Relaxed structures: Ag

In pure Ag, one Ag atom in 36 was replaced by Zr, Hf or Ta. All runs used one cell of 36 atoms, in which the atoms and the lattice relaxed.

Zr substituting for Ag in Ag (P63/mmc), 1 in 36, relaxed in r2SCAN:
{"group": "P-6m2", "cell": {"a": 8.738, "c": 9.514}, "sites": [["Ag", "1b", 0, 0, 0.5], ["Ag", "1c", "1/3", "2/3", 0], ["Ag", "1d", "1/3", "2/3", 0.5], ["Ag", "1e", "2/3", "1/3", 0], ["Ag", "1f", "2/3", "1/3", 0.5], ["Ag", "6l", 0.0005, 0.3345, 0], ["Ag", "6m", 0.3349, 0.0004, 0.5], ["Ag", "6n", 0.1118, 0.2236, 0.2527], ["Ag", "6n", 0.1121, 0.5561, 0.2504], ["Ag", "6n", 0.4446, 0.2223, 0.2494], ["Zr", "1a", 0, 0, 0]]}

Zr substituting for Ag in Ag (P63/mmc), 1 in 36, relaxed in PBEsol:
{"group": "P-6m2", "cell": {"a": 8.624, "c": 9.41}, "sites": [["Ag", "1b", 0, 0, 0.5], ["Ag", "1c", "1/3", "2/3", 0], ["Ag", "1d", "1/3", "2/3", 0.5], ["Ag", "1e", "2/3", "1/3", 0], ["Ag", "1f", "2/3", "1/3", 0.5], ["Ag", "6l", 0.0004, 0.3344, 0], ["Ag", "6m", 0.335, 0.0005, 0.5], ["Ag", "6n", 0.1118, 0.2236, 0.2526], ["Ag", "6n", 0.1119, 0.556, 0.2502], ["Ag", "6n", 0.4446, 0.2223, 0.2496], ["Zr", "1a", 0, 0, 0]]}

Hf substituting for Ag in Ag (P63/mmc), 1 in 36, relaxed in r2SCAN:
{"group": "P-6m2", "cell": {"a": 8.735, "c": 9.501}, "sites": [["Ag", "1b", 0, 0, 0.5], ["Ag", "1c", "1/3", "2/3", 0], ["Ag", "1d", "1/3", "2/3", 0.5], ["Ag", "1e", "2/3", "1/3", 0], ["Ag", "1f", "2/3", "1/3", 0.5], ["Ag", "6l", 0.0002, 0.3333, 0], ["Ag", "6m", 0.3344, 0.0001, 0.5], ["Ag", "6n", 0.1114, 0.2227, 0.2513], ["Ag", "6n", 0.112, 0.556, 0.2503], ["Ag", "6n", 0.4448, 0.2224, 0.2497], ["Hf", "1a", 0, 0, 0]]}

Hf substituting for Ag in Ag (P63/mmc), 1 in 36, relaxed in PBEsol:
{"group": "P-6m2", "cell": {"a": 8.621, "c": 9.399}, "sites": [["Ag", "1b", 0, 0, 0.5], ["Ag", "1c", "1/3", "2/3", 0], ["Ag", "1d", "1/3", "2/3", 0.5], ["Ag", "1e", "2/3", "1/3", 0], ["Ag", "1f", "2/3", "1/3", 0.5], ["Ag", "6l", 0.0002, 0.3335, 0], ["Ag", "6m", 0.3346, 0.0004, 0.5], ["Ag", "6n", 0.1115, 0.223, 0.2515], ["Ag", "6n", 0.1118, 0.5559, 0.2502], ["Ag", "6n", 0.4447, 0.2224, 0.2498], ["Hf", "1a", 0, 0, 0]]}

Ta substituting for Ag in Ag (P63/mmc), 1 in 36, relaxed in r2SCAN:
{"group": "P-6m2", "cell": {"a": 8.712, "c": 9.501}, "sites": [["Ag", "1b", 0, 0, 0.5], ["Ag", "1c", "1/3", "2/3", 0], ["Ag", "1d", "1/3", "2/3", 0.5], ["Ag", "1e", "2/3", "1/3", 0], ["Ag", "1f", "2/3", "1/3", 0.5], ["Ag", "6l", 0.0001, 0.3309, 0], ["Ag", "6m", 0.0007, 0.3345, 0.5], ["Ag", "6n", 0.1103, 0.2206, 0.2494], ["Ag", "6n", 0.1121, 0.556, 0.2497], ["Ag", "6n", 0.4455, 0.2227, 0.2504], ["Ta", "1a", 0, 0, 0]]}

Ta substituting for Ag in Ag (P63/mmc), 1 in 36, relaxed in PBEsol:
{"group": "P-6m2", "cell": {"a": 8.597, "c": 9.402}, "sites": [["Ag", "1b", 0, 0, 0.5], ["Ag", "1c", "1/3", "2/3", 0], ["Ag", "1d", "1/3", "2/3", 0.5], ["Ag", "1e", "2/3", "1/3", 0], ["Ag", "1f", "2/3", "1/3", 0.5], ["Ag", "6l", 0, 0.3314, 0], ["Ag", "6m", 0.0005, 0.3344, 0.5], ["Ag", "6n", 0.1105, 0.2209, 0.2496], ["Ag", "6n", 0.1119, 0.556, 0.2496], ["Ag", "6n", 0.4453, 0.2227, 0.2503], ["Ta", "1a", 0, 0, 0]]}
